Relaxed structures: Zr4Ag3

Films of Zr4Ag3 with (100) faces were cut to different thicknesses. Each has the bulk's composition, and bare surfaces. The in-plane lattice was held at the bulk's, and all atoms relaxed.

Zr4Ag3 (I4/mmm), relaxed in PBEsol:
{"group": "I4/mmm", "cell": {"a": 3.358, "c": 24.767}, "sites": [["Ag", "2a", 0, 0, 0], ["Ag", "4e", 0, 0, 0.2803], ["Zr", "4e", 0, 0, 0.1525], ["Zr", "4e", 0, 0, 0.4268]]}

The (100) surface of Zr4Ag3 (I4/mmm), 5.0 Å film, relaxed in r2SCAN:
21
Lattice="25.1247 0 0 0 3.389 0 0 0 16.3579" pbc="T T F"
Ag 5.464 1.695 6.417
Ag 19.661 1.695 6.417
Ag 12.562 1.695 6.519
Zr 8.837 1.695 6.634
Zr 16.288 1.695 6.634
Zr 1.919 1.695 6.665
Zr 23.206 1.695 6.665
Ag 0 0 8.179
Zr 3.886 0 8.179
Ag 6.965 0 8.179
Zr 10.785 0 8.179
Zr 14.34 0 8.179
Ag 18.16 0 8.179
Zr 21.239 0 8.179
Zr 1.919 1.695 9.693
Zr 8.837 1.695 9.724
Zr 16.288 1.695 9.724
Zr 23.206 1.695 9.693
Ag 12.562 1.695 9.839
Ag 5.464 1.695 9.941
Ag 19.661 1.695 9.941

The (100) surface of Zr4Ag3 (I4/mmm), 5.0 Å film, relaxed in PBEsol:
21
Lattice="24.7669 0 0 0 3.3579 0 0 0 16.3579" pbc="T T F"
Ag 5.453 1.679 6.44
Ag 19.314 1.679 6.44
Ag 12.383 1.679 6.532
Zr 8.747 1.679 6.629
Zr 16.02 1.679 6.629
Zr 1.927 1.679 6.698
Zr 22.84 1.679 6.698
Ag 0 0 8.179
Zr 3.89 0 8.179
Ag 6.934 0 8.179
Zr 10.647 0 8.179
Zr 14.119 0 8.179
Ag 17.833 0 8.179
Zr 20.877 0 8.179
Zr 1.927 1.679 9.659
Zr 8.747 1.679 9.729
Zr 16.02 1.679 9.729
Zr 22.84 1.679 9.659
Ag 12.383 1.679 9.825
Ag 5.453 1.679 9.918
Ag 19.314 1.679 9.918

The (100) surface of Zr4Ag3 (I4/mmm), 6.7 Å film, relaxed in r2SCAN:
28
Lattice="25.1247 0 0 0 3.389 0 0 0 18.0368" pbc="T T F"
Ag 5.385 1.695 6.323
Ag 19.74 1.695 6.323
Zr 2.175 1.695 6.354
Zr 22.95 1.695 6.354
Ag 12.562 1.695 6.796
Zr 9.132 1.695 6.856
Zr 15.993 1.695 6.856
Ag 0 0 7.316
Ag 6.994 0 7.99
Ag 18.131 0 7.99
Zr 3.905 0 8.134
Zr 21.219 0 8.134
Zr 10.925 0 8.591
Zr 14.2 0 8.591
Zr 1.638 1.695 9.446
Zr 23.487 1.695 9.446
Zr 8.657 1.695 9.903
Zr 16.468 1.695 9.903
Ag 5.568 1.695 10.047
Ag 19.557 1.695 10.047
Ag 12.562 1.695 10.721
Ag 0 0 11.241
Zr 3.431 0 11.18
Zr 21.694 0 11.18
Ag 7.178 0 11.714
Zr 10.388 0 11.683
Zr 14.737 0 11.683
Ag 17.947 0 11.714

The (100) surface of Zr4Ag3 (I4/mmm), 6.7 Å film, relaxed in PBEsol:
28
Lattice="24.7669 0 0 0 3.3579 0 0 0 18.0368" pbc="T T F"
Ag 5.315 1.679 6.345
Ag 19.452 1.679 6.345
Zr 2.19 1.679 6.368
Zr 22.577 1.679 6.368
Ag 12.383 1.679 6.84
Zr 9.04 1.679 6.895
Zr 15.727 1.679 6.895
Ag 0 0 7.287
Ag 6.899 0 8
Ag 17.868 0 8
Zr 3.873 0 8.16
Zr 20.894 0 8.16
Zr 10.788 0 8.64
Zr 13.979 0 8.64
Zr 1.596 1.679 9.396
Zr 23.171 1.679 9.396
Zr 8.51 1.679 9.877
Zr 16.257 1.679 9.877
Ag 5.484 1.679 10.036
Ag 19.283 1.679 10.036
Ag 12.383 1.679 10.75
Zr 3.343 0 11.142
Zr 21.424 0 11.142
Ag 0 0 11.196
Ag 7.068 0 11.692
Zr 10.194 0 11.669
Zr 14.573 0 11.669
Ag 17.699 0 11.692

The (100) surface of Zr4Ag3 (I4/mmm), 8.4 Å film, relaxed in r2SCAN:
35
Lattice="25.1247 0 0 0 3.389 0 0 0 19.7157" pbc="T T F"
Ag 5.377 1.695 6.317
Ag 19.748 1.695 6.317
Zr 8.887 1.695 6.534
Zr 16.238 1.695 6.534
Zr 1.885 1.695 6.657
Ag 12.562 1.695 6.694
Zr 23.239 1.695 6.657
Ag 7 0 7.95
Ag 18.125 0 7.95
Zr 3.883 0 8.123
Zr 21.241 0 8.123
Ag 0 0 8.184
Zr 10.653 0 8.229
Zr 14.471 0 8.229
Zr 1.92 1.695 9.858
Ag 5.571 1.695 9.858
Zr 8.58 1.695 9.858
Ag 12.562 1.695 9.858
Zr 16.545 1.695 9.858
Ag 19.553 1.695 9.858
Zr 23.205 1.695 9.858
Ag 0 0 11.531
Zr 10.653 0 11.487
Zr 14.471 0 11.487
Zr 3.883 0 11.593
Zr 21.241 0 11.593
Ag 7 0 11.765
Ag 18.125 0 11.765
Ag 12.562 1.695 13.022
Zr 1.885 1.695 13.058
Zr 23.239 1.695 13.058
Zr 8.887 1.695 13.182
Zr 16.238 1.695 13.182
Ag 5.377 1.695 13.398
Ag 19.748 1.695 13.398

The (100) surface of Zr4Ag3 (I4/mmm), 8.4 Å film, relaxed in PBEsol:
35
Lattice="24.7669 0 0 0 3.3579 0 0 0 19.7157" pbc="T T F"
Ag 5.341 1.679 6.349
Ag 19.426 1.679 6.349
Zr 8.775 1.679 6.549
Zr 15.992 1.679 6.549
Zr 1.851 1.679 6.704
Ag 12.383 1.679 6.706
Zr 22.916 1.679 6.704
Ag 6.928 0 7.986
Ag 17.839 0 7.986
Zr 3.853 0 8.126
Zr 20.914 0 8.126
Zr 10.515 0 8.235
Zr 14.252 0 8.235
Ag 0 0 8.261
Zr 1.924 1.679 9.858
Ag 5.495 1.679 9.858
Zr 8.475 1.679 9.858
Ag 12.383 1.679 9.858
Zr 16.292 1.679 9.858
Ag 19.272 1.679 9.858
Zr 22.843 1.679 9.858
Ag 0 0 11.454
Zr 10.515 0 11.481
Zr 14.252 0 11.481
Zr 3.853 0 11.59
Zr 20.914 0 11.59
Ag 6.928 0 11.73
Ag 17.839 0 11.73
Zr 1.851 1.679 13.012
Ag 12.383 1.679 13.01
Zr 22.916 1.679 13.012
Zr 8.775 1.679 13.167
Zr 15.992 1.679 13.167
Ag 5.341 1.679 13.366
Ag 19.426 1.679 13.366
